Relaxed structures: Ir3Ni5

One point defect at a time was put into Ir3Ni5: Ni vacancy (site 2 of 3); Ir vacancy (next to 2 Ir and 10 Ni). The perfect cell has 32 atoms. Its lattice was held, and the atoms relaxed.

Ir3Ni5 (Cmmm), relaxed in r2SCAN+rVV10:
{"group": "Cmmm", "cell": {"a": 7.082, "b": 7.323, "c": 3.65}, "sites": [["Ir", "2b", 0, 0.5, 0], ["Ir", "4j", 0, 0.2467, 0.5], ["Ni", "2a", 0, 0, 0], ["Ni", "4e", 0.25, 0.25, 0], ["Ni", "4h", 0.2464, 0, 0.5]]}

A neutral Ni vacancy (site 2 of 3) in Ir3Ni5 (Cmmm), 32-atom cell, relaxed in r2SCAN:
{"group": "C2/m", "cell": {"a": 14.216, "b": 7.322, "c": 10.221, "beta": 134.06}, "sites": [["Ir", "4i", 0.248, 0, 0.2472], ["Ir", "4i", 0.2484, 0.5, 0.25], ["Ir", "8j", 0.1225, 0.2456, 0.9968], ["Ir", "8j", 0.124, 0.2494, 0.4969], ["Ni", "2b", 0, 0.5, 0], ["Ni", "2c", 0, 0, 0.5], ["Ni", "2d", 0, 0.5, 0.5], ["Ni", "4i", 0.0008, 0, 0.7534], ["Ni", "4i", 0.0016, 0.5, 0.2511], ["Ni", "4i", 0.2479, 0, 0.496], ["Ni", "4i", 0.2487, 0.5, 0.9998], ["Ni", "8j", 0.1213, 0.2473, 0.247], ["Ni", "8j", 0.1226, 0.2484, 0.7491]]}

A neutral Ni vacancy (site 2 of 3) in Ir3Ni5 (Cmmm), 32-atom cell, relaxed in PBEsol:
{"group": "C2/m", "cell": {"a": 14.225, "b": 7.289, "c": 10.195, "beta": 134.24}, "sites": [["Ir", "4i", 0.2474, 0, 0.7468], ["Ir", "4i", 0.2485, 0.5, 0.7497], ["Ir", "8j", 0.1221, 0.2456, 0.4965], ["Ir", "8j", 0.1239, 0.2496, 0.9971], ["Ni", "2a", 0, 0, 0], ["Ni", "2b", 0, 0.5, 0], ["Ni", "2d", 0, 0.5, 0.5], ["Ni", "4i", 0.0007, 0, 0.2528], ["Ni", "4i", 0.0013, 0.5, 0.751], ["Ni", "4i", 0.2481, 0, 0.9964], ["Ni", "4i", 0.2488, 0.5, 0.4998], ["Ni", "8j", 0.1217, 0.2476, 0.7475], ["Ni", "8j", 0.123, 0.2487, 0.2495]]}

A neutral Ni vacancy (site 2 of 3) in Ir3Ni5 (Cmmm), 32-atom cell, relaxed in r2SCAN+rVV10:
{"group": "C2/m", "cell": {"a": 14.164, "b": 7.3, "c": 10.187, "beta": 134.04}, "sites": [["Ir", "4i", 0.2478, 0, 0.7471], ["Ir", "4i", 0.2484, 0.5, 0.7499], ["Ir", "8j", 0.1222, 0.2453, 0.4965], ["Ir", "8j", 0.1238, 0.2494, 0.9967], ["Ni", "2a", 0, 0, 0], ["Ni", "2b", 0, 0.5, 0], ["Ni", "2d", 0, 0.5, 0.5], ["Ni", "4i", 0.0007, 0, 0.2533], ["Ni", "4i", 0.0015, 0.5, 0.751], ["Ni", "4i", 0.2481, 0, 0.9962], ["Ni", "4i", 0.2486, 0.5, 0.4997], ["Ni", "8j", 0.1215, 0.2472, 0.7472], ["Ni", "8j", 0.1227, 0.2485, 0.2493]]}

A neutral Ir vacancy (next to 2 Ir and 10 Ni) in Ir3Ni5 (Cmmm), 32-atom cell, relaxed in r2SCAN:
{"group": "Fmm2", "cell": {"a": 7.322, "b": 14.216, "c": 14.689}, "sites": [["Ir", "4a", 0, 0, 0.126], ["Ir", "4a", 0, 0, 0.6257], ["Ir", "4a", 0, 0, 0.8733], ["Ir", "8b", 0.25, 0.25, 0.2514], ["Ir", "8c", 0, 0.2481, 0.3769], ["Ir", "8c", 0, 0.2498, 0.6238], ["Ir", "8d", 0.247, 0, 0.4982], ["Ni", "8b", 0.25, 0.25, 0.4998], ["Ni", "8c", 0, 0.1222, 0.2505], ["Ni", "8c", 0, 0.1227, 0.7502], ["Ni", "8c", 0, 0.1251, 0.4998], ["Ni", "8c", 0, 0.1274, 0.9993], ["Ni", "8d", 0.2446, 0, 0.25], ["Ni", "16e", 0.2465, 0.1232, 0.3754], ["Ni", "16e", 0.25, 0.1253, 0.625]]}

A neutral Ir vacancy (next to 2 Ir and 10 Ni) in Ir3Ni5 (Cmmm), 32-atom cell, relaxed in PBEsol:
{"group": "Fmm2", "cell": {"a": 7.289, "b": 14.225, "c": 14.607}, "sites": [["Ir", "4a", 0, 0, 0.3742], ["Ir", "4a", 0, 0, 0.6268], ["Ir", "4a", 0, 0, 0.874], ["Ir", "8b", 0.25, 0.25, 0.2487], ["Ir", "8c", 0, 0.2486, 0.1231], ["Ir", "8c", 0, 0.2498, 0.8762], ["Ir", "8d", 0.2469, 0, 0.0017], ["Ni", "8b", 0.25, 0.25, 0.0002], ["Ni", "8c", 0, 0.1222, 0.2495], ["Ni", "8c", 0, 0.1228, 0.7498], ["Ni", "8c", 0, 0.1249, 0.0006], ["Ni", "8c", 0, 0.1272, 0.5007], ["Ni", "8d", 0.2444, 0, 0.2499], ["Ni", "16e", 0.2463, 0.1232, 0.1244], ["Ni", "16e", 0.25, 0.1252, 0.875]]}

A neutral Ir vacancy (next to 2 Ir and 10 Ni) in Ir3Ni5 (Cmmm), 32-atom cell, relaxed in r2SCAN+rVV10:
{"group": "Fmm2", "cell": {"a": 7.3, "b": 14.164, "c": 14.646}, "sites": [["Ir", "4a", 0, 0, 0.3741], ["Ir", "4a", 0, 0, 0.6268], ["Ir", "4a", 0, 0, 0.874], ["Ir", "8b", 0.25, 0.25, 0.2487], ["Ir", "8c", 0, 0.2484, 0.123], ["Ir", "8c", 0, 0.2499, 0.8763], ["Ir", "8d", 0.2465, 0, 0.0019], ["Ni", "8b", 0.25, 0.25, 0.0002], ["Ni", "8c", 0, 0.122, 0.2493], ["Ni", "8c", 0, 0.1227, 0.7498], ["Ni", "8c", 0, 0.1251, 0.0003], ["Ni", "8c", 0, 0.1273, 0.5007], ["Ni", "8d", 0.2442, 0, 0.2498], ["Ni", "16e", 0.2459, 0.123, 0.1247], ["Ni", "16e", 0.25, 0.1252, 0.375]]}
